Relaxed structures: Hg5ZnS3Se3

In Hg5ZnS3Se3, every Zn atom was replaced by Be, Mg, Cd or Pb. Each began in the structure of Hg5ZnS3Se3, and the atoms and the lattice relaxed within its symmetry.

Hg5ZnS3Se3 (P3m1), relaxed in PBEsol (VASP):
{"group": "P3m1", "cell": {"a": 4.186, "c": 20.66}, "sites": [["Hg", "1b", "1/3", "2/3", 0.3324], ["Hg", "1b", "1/3", "2/3", 0.9905], ["Hg", "1c", "2/3", "1/3", 0.1691], ["Hg", "1c", "2/3", "1/3", 0.5113], ["Hg", "1c", "2/3", "1/3", 0.8268], ["S", "1b", "1/3", "2/3", 0.7861], ["S", "1c", "2/3", "1/3", 0.2916], ["S", "1c", "2/3", "1/3", 0.95], ["Se", "1b", "1/3", "2/3", 0.1189], ["Se", "1b", "1/3", "2/3", 0.4607], ["Se", "1c", "2/3", "1/3", 0.6391], ["Zn", "1b", "1/3", "2/3", 0.6735]]}

Hg5ZnS3Se3 (P3m1), relaxed in N12 (VASP):
{"group": "P3m1", "cell": {"a": 4.204, "c": 20.745}, "sites": [["Hg", "1b", "1/3", "2/3", 0.3328], ["Hg", "1b", "1/3", "2/3", 0.9907], ["Hg", "1c", "2/3", "1/3", 0.1693], ["Hg", "1c", "2/3", "1/3", 0.511], ["Hg", "1c", "2/3", "1/3", 0.8266], ["S", "1b", "1/3", "2/3", 0.7855], ["S", "1c", "2/3", "1/3", 0.2918], ["S", "1c", "2/3", "1/3", 0.9497], ["Se", "1b", "1/3", "2/3", 0.1192], ["Se", "1b", "1/3", "2/3", 0.4609], ["Se", "1c", "2/3", "1/3", 0.6389], ["Zn", "1b", "1/3", "2/3", 0.6734]]}

Hg5ZnS3Se3 (P3m1), relaxed in PBEsol+D3 (SIESTA):
{"group": "P3m1", "cell": {"a": 4.172, "c": 19.852}, "sites": [["Hg", "1b", "1/3", "2/3", 0.329], ["Hg", "1b", "1/3", "2/3", 0.9874], ["Hg", "1c", "2/3", "1/3", 0.1671], ["Hg", "1c", "2/3", "1/3", 0.5086], ["Hg", "1c", "2/3", "1/3", 0.8249], ["S", "1b", "1/3", "2/3", 0.7903], ["S", "1c", "2/3", "1/3", 0.2936], ["S", "1c", "2/3", "1/3", 0.9526], ["Se", "1b", "1/3", "2/3", 0.1202], ["Se", "1b", "1/3", "2/3", 0.4617], ["Se", "1c", "2/3", "1/3", 0.6408], ["Zn", "1b", "1/3", "2/3", 0.674]]}

Hg5BeS3Se3 (P3m1), relaxed in PBEsol (VASP):
{"group": "P3m1", "cell": {"a": 4.116, "c": 20.606}, "sites": [["Be", "1b", "1/3", "2/3", 0.6758], ["Hg", "1b", "1/3", "2/3", 0.3368], ["Hg", "1b", "1/3", "2/3", 0.9886], ["Hg", "1c", "2/3", "1/3", 0.1704], ["Hg", "1c", "2/3", "1/3", 0.5191], ["Hg", "1c", "2/3", "1/3", 0.8218], ["S", "1b", "1/3", "2/3", 0.7763], ["S", "1c", "2/3", "1/3", 0.2917], ["S", "1c", "2/3", "1/3", 0.9436], ["Se", "1b", "1/3", "2/3", 0.1158], ["Se", "1b", "1/3", "2/3", 0.464], ["Se", "1c", "2/3", "1/3", 0.646]]}

Hg5BeS3Se3 (P3m1), relaxed in N12 (VASP):
{"group": "P3m1", "cell": {"a": 4.139, "c": 20.63}, "sites": [["Be", "1b", "1/3", "2/3", 0.6771], ["Hg", "1b", "1/3", "2/3", 0.3365], ["Hg", "1b", "1/3", "2/3", 0.9882], ["Hg", "1c", "2/3", "1/3", 0.1699], ["Hg", "1c", "2/3", "1/3", 0.519], ["Hg", "1c", "2/3", "1/3", 0.8217], ["S", "1b", "1/3", "2/3", 0.7764], ["S", "1c", "2/3", "1/3", 0.2916], ["S", "1c", "2/3", "1/3", 0.9435], ["Se", "1b", "1/3", "2/3", 0.1157], ["Se", "1b", "1/3", "2/3", 0.4641], ["Se", "1c", "2/3", "1/3", 0.6463]]}

Hg5MgS3Se3 (P3m1), relaxed in r2SCAN (VASP):
{"group": "P3m1", "cell": {"a": 4.262, "c": 20.837}, "sites": [["Hg", "1b", "1/3", "2/3", 0.3303], ["Hg", "1b", "1/3", "2/3", 0.9916], ["Hg", "1c", "2/3", "1/3", 0.1683], ["Hg", "1c", "2/3", "1/3", 0.5073], ["Hg", "1c", "2/3", "1/3", 0.8294], ["Mg", "1b", "1/3", "2/3", 0.6728], ["S", "1b", "1/3", "2/3", 0.7905], ["S", "1c", "2/3", "1/3", 0.2915], ["S", "1c", "2/3", "1/3", 0.9532], ["Se", "1b", "1/3", "2/3", 0.1205], ["Se", "1b", "1/3", "2/3", 0.4591], ["Se", "1c", "2/3", "1/3", 0.6356]]}

Hg5MgS3Se3 (P3m1), relaxed in PBEsol (VASP):
{"group": "P3m1", "cell": {"a": 4.235, "c": 20.664}, "sites": [["Hg", "1b", "1/3", "2/3", 0.3297], ["Hg", "1b", "1/3", "2/3", 0.9915], ["Hg", "1c", "2/3", "1/3", 0.1682], ["Hg", "1c", "2/3", "1/3", 0.5066], ["Hg", "1c", "2/3", "1/3", 0.8296], ["Mg", "1b", "1/3", "2/3", 0.6732], ["S", "1b", "1/3", "2/3", 0.792], ["S", "1c", "2/3", "1/3", 0.2915], ["S", "1c", "2/3", "1/3", 0.9536], ["Se", "1b", "1/3", "2/3", 0.1206], ["Se", "1b", "1/3", "2/3", 0.4587], ["Se", "1c", "2/3", "1/3", 0.6349]]}

Hg5MgS3Se3 (P3m1), relaxed in N12 (VASP):
{"group": "P3m1", "cell": {"a": 4.247, "c": 20.735}, "sites": [["Hg", "1b", "1/3", "2/3", 0.33], ["Hg", "1b", "1/3", "2/3", 0.9911], ["Hg", "1c", "2/3", "1/3", 0.1681], ["Hg", "1c", "2/3", "1/3", 0.5075], ["Hg", "1c", "2/3", "1/3", 0.829], ["Mg", "1b", "1/3", "2/3", 0.6739], ["S", "1b", "1/3", "2/3", 0.7908], ["S", "1c", "2/3", "1/3", 0.2913], ["S", "1c", "2/3", "1/3", 0.9527], ["Se", "1b", "1/3", "2/3", 0.1202], ["Se", "1b", "1/3", "2/3", 0.459], ["Se", "1c", "2/3", "1/3", 0.6362]]}

Hg5CdS3Se3 (P3m1), relaxed in PBEsol (VASP):
{"group": "P3m1", "cell": {"a": 4.248, "c": 20.828}, "sites": [["Cd", "1b", "1/3", "2/3", 0.6743], ["Hg", "1b", "1/3", "2/3", 0.3279], ["Hg", "1b", "1/3", "2/3", 0.9934], ["Hg", "1c", "2/3", "1/3", 0.1681], ["Hg", "1c", "2/3", "1/3", 0.5027], ["Hg", "1c", "2/3", "1/3", 0.8331], ["S", "1b", "1/3", "2/3", 0.796], ["S", "1c", "2/3", "1/3", 0.2906], ["S", "1c", "2/3", "1/3", 0.9563], ["Se", "1b", "1/3", "2/3", 0.1216], ["Se", "1b", "1/3", "2/3", 0.4561], ["Se", "1c", "2/3", "1/3", 0.63]]}

Hg5CdS3Se3 (P3m1), relaxed in N12 (VASP):
{"group": "P3m1", "cell": {"a": 4.265, "c": 20.933}, "sites": [["Cd", "1b", "1/3", "2/3", 0.6741], ["Hg", "1b", "1/3", "2/3", 0.3285], ["Hg", "1b", "1/3", "2/3", 0.9934], ["Hg", "1c", "2/3", "1/3", 0.1681], ["Hg", "1c", "2/3", "1/3", 0.5032], ["Hg", "1c", "2/3", "1/3", 0.8326], ["S", "1b", "1/3", "2/3", 0.7951], ["S", "1c", "2/3", "1/3", 0.2906], ["S", "1c", "2/3", "1/3", 0.9555], ["Se", "1b", "1/3", "2/3", 0.1216], ["Se", "1b", "1/3", "2/3", 0.4566], ["Se", "1c", "2/3", "1/3", 0.6306]]}

Hg5PbS3Se3 (P3m1), unstable to distortion according to a learned potential, relaxed in PBEsol (VASP):
{"group": "P3m1", "cell": {"a": 4.258, "c": 21.78}, "sites": [["Hg", "1b", "1/3", "2/3", 0.0009], ["Hg", "1b", "1/3", "2/3", 0.3197], ["Hg", "1c", "2/3", "1/3", 0.1679], ["Hg", "1c", "2/3", "1/3", 0.4862], ["Hg", "1c", "2/3", "1/3", 0.849], ["Pb", "1b", "1/3", "2/3", 0.6771], ["S", "1b", "1/3", "2/3", 0.8153], ["S", "1c", "2/3", "1/3", 0.2867], ["S", "1c", "2/3", "1/3", 0.9683], ["Se", "1b", "1/3", "2/3", 0.1253], ["Se", "1b", "1/3", "2/3", 0.4441], ["Se", "1c", "2/3", "1/3", 0.6096]]}

Hg5PbS3Se3 (P3m1), unstable to distortion according to a learned potential, relaxed in N12 (VASP):
{"group": "P3m1", "cell": {"a": 4.281, "c": 21.891}, "sites": [["Hg", "1b", "1/3", "2/3", 0.0005], ["Hg", "1b", "1/3", "2/3", 0.3201], ["Hg", "1c", "2/3", "1/3", 0.1675], ["Hg", "1c", "2/3", "1/3", 0.4863], ["Hg", "1c", "2/3", "1/3", 0.8485], ["Pb", "1b", "1/3", "2/3", 0.6765], ["S", "1b", "1/3", "2/3", 0.8151], ["S", "1c", "2/3", "1/3", 0.287], ["S", "1c", "2/3", "1/3", 0.9679], ["Se", "1b", "1/3", "2/3", 0.1254], ["Se", "1b", "1/3", "2/3", 0.4448], ["Se", "1c", "2/3", "1/3", 0.6105]]}

Hg5PbS3Se3 (P3m1), unstable to distortion according to a learned potential, relaxed in PBEsol+D3 (SIESTA):
{"group": "P3m1", "cell": {"a": 4.247, "c": 20.861}, "sites": [["Hg", "1b", "1/3", "2/3", 0.3141], ["Hg", "1b", "1/3", "2/3", 0.9986], ["Hg", "1c", "2/3", "1/3", 0.165], ["Hg", "1c", "2/3", "1/3", 0.4812], ["Hg", "1c", "2/3", "1/3", 0.8496], ["Pb", "1b", "1/3", "2/3", 0.6803], ["S", "1b", "1/3", "2/3", 0.8226], ["S", "1c", "2/3", "1/3", 0.2876], ["S", "1c", "2/3", "1/3", 0.9725], ["Se", "1b", "1/3", "2/3", 0.1269], ["Se", "1b", "1/3", "2/3", 0.4426], ["Se", "1c", "2/3", "1/3", 0.6089]]}

Hg5CdS3Se3 (P3m1), held on the lattice of Hg5ZnS3Se3, relaxed in r2SCAN (VASP):
{"group": "P3m1", "cell": {"a": 4.214, "c": 20.848}, "sites": [["Cd", "1b", "1/3", "2/3", 0.6745], ["Hg", "1b", "1/3", "2/3", 0.3284], ["Hg", "1b", "1/3", "2/3", 0.9938], ["Hg", "1c", "2/3", "1/3", 0.1687], ["Hg", "1c", "2/3", "1/3", 0.5032], ["Hg", "1c", "2/3", "1/3", 0.8336], ["S", "1b", "1/3", "2/3", 0.7955], ["S", "1c", "2/3", "1/3", 0.2903], ["S", "1c", "2/3", "1/3", 0.956], ["Se", "1b", "1/3", "2/3", 0.121], ["Se", "1b", "1/3", "2/3", 0.4555], ["Se", "1c", "2/3", "1/3", 0.6295]]}

Hg5CdS3Se3 (P3m1), held on the lattice of Hg5ZnS3Se3, relaxed in PBEsol (VASP):
{"group": "P3m1", "cell": {"a": 4.186, "c": 20.66}, "sites": [["Cd", "1b", "1/3", "2/3", 0.6748], ["Hg", "1b", "1/3", "2/3", 0.3281], ["Hg", "1b", "1/3", "2/3", 0.9935], ["Hg", "1c", "2/3", "1/3", 0.1686], ["Hg", "1c", "2/3", "1/3", 0.5031], ["Hg", "1c", "2/3", "1/3", 0.8334], ["S", "1b", "1/3", "2/3", 0.7959], ["S", "1c", "2/3", "1/3", 0.2904], ["S", "1c", "2/3", "1/3", 0.956], ["Se", "1b", "1/3", "2/3", 0.121], ["Se", "1b", "1/3", "2/3", 0.4556], ["Se", "1c", "2/3", "1/3", 0.6297]]}

Hg5CdS3Se3 (P3m1), held on the lattice of Hg5ZnS3Se3, relaxed in N12 (VASP):
{"group": "P3m1", "cell": {"a": 4.203, "c": 20.747}, "sites": [["Cd", "1b", "1/3", "2/3", 0.6747], ["Hg", "1b", "1/3", "2/3", 0.3288], ["Hg", "1b", "1/3", "2/3", 0.993], ["Hg", "1c", "2/3", "1/3", 0.1687], ["Hg", "1c", "2/3", "1/3", 0.5034], ["Hg", "1c", "2/3", "1/3", 0.8327], ["S", "1b", "1/3", "2/3", 0.7954], ["S", "1c", "2/3", "1/3", 0.2907], ["S", "1c", "2/3", "1/3", 0.9551], ["Se", "1b", "1/3", "2/3", 0.1208], ["Se", "1b", "1/3", "2/3", 0.4562], ["Se", "1c", "2/3", "1/3", 0.6303]]}
